Orthorhombic Hg4Al from first principles

Hg4Al was built from Mg4Al (Immm) by replacing Mg by Hg.

PBEsol: plane-wave DFT (our DFT code), gave the structure

Computing times, on virtual CPUs of a shared Intel Xeon server
Method | k-points | One run
PBEsol (our DFT code) | 12×12×12 | 3.6 min on 1 CPU
HSE06 (VASP) | 10×10×10 | not given
One run is the wall time to compute the 5-atom cell from scratch, at fixed geometry with those k-points, plus any analysis of its bands, orbitals and charges, which differs between methods. HSE06 (VASP) takes its exact exchange from every second k-point along each axis.

A machine-learned potential finds that this structure, once disturbed, distorts and gains at least 69 meV per atom. The density of states is a broadened average over interpolated bands, and can be 20% or more from the value at the Fermi level itself.

The crystal is orthorhombic (Immm). Its primitive cell in POSCAR format:
Hg4Al
1.0
-3.2334 0 0
0 4.1994 0
1.6167 -2.0997 -8.0483
Hg Al
4 1
Direct
0.8026 0.8026 0.6053
0.1974 0.1974 0.3947
0.5944 0.5944 0.1887
0.4056 0.4056 0.8113
0 0 0

At 0 K, PBEsol finds almost no stiffness against one strain. In PBEsol it is unstable against its elements.

Formation energy (eV/atom): PBEsol gives 0.070
Volume per atom (Å³): PBEsol gives 21.86
Density of states at E_F (states/eV per atom): PBEsol gives 0.32
Highest phonon at Γ (cm⁻¹): PBEsol gives 127

It has no band gap in PBEsol, and the states at the Fermi level are mainly Hg s, Al p and Hg p. It has none in HSE06 either. PBEsol in the program VASP has no result, as it relaxes the crystal to another structure. OptPBE-vdW in the program VASP has no result, as it relaxes the crystal to another structure.